Crystal record: BaRuN2 (R3m)

BaRuN2 was modelled from PbRuN2 (R3m; itself made from InP by substitution) by replacing Pb by Ba.

Method
VASP relaxed the cell in rev-vdW-DF2, with PBE PAW potentials (N, Ru_pv, Ba_sv), a 520 eV cutoff, Gaussian smearing of 0.1 eV. That geometry also served for r2SCAN+rVV10 (VASP).

Computing times, on virtual CPUs of a shared server
Method | k-points | One run
rev-vdW-DF2 (VASP) | 13×13×13 | 3.3 min on 1 CPU
r2SCAN+rVV10 (VASP) | 13×13×13 | 5 min on 2 CPUs
One run is the wall time to compute the 4-atom cell from scratch, at fixed geometry with those k-points, plus any analysis of its bands, orbitals and charges, which differs between methods.

A machine-learned potential finds that this structure, once disturbed, distorts and gains at least 447 meV per atom. The density of states is a broadened average over interpolated bands, and can be 20% or more from the value at the Fermi level itself. The Fermi velocity is from interpolated bands, which at times puts it 10 to 20% too low.

Structure
The crystal is trigonal (R3m). Its primitive cell in extended XYZ format, in Å:
4
Lattice="-3.4441 0 0 1.722 -2.9827 0 1.722 0.9942 6.6402" pbc="T T T"
N 0 -1.988 3.77
N -1.722 -0.994 1.4
Ru -1.722 -0.994 3.209
Ba 0 -1.988 6.561

Stability
In rev-vdW-DF2 it is unstable against its elements.

Properties
Method | Formation energy (eV/atom) | Volume per atom (Å³) | Density of states at E_F (states/eV per atom) | Mean Fermi velocity (10⁵ m/s)
rev-vdW-DF2 | 0.209 | 17.05 | 0.57 | 2.7
r2SCAN+rVV10 | n/a | n/a | 0.48 | 3.0

It has no band gap in rev-vdW-DF2, and the states at the Fermi level are mainly Ru d and N p.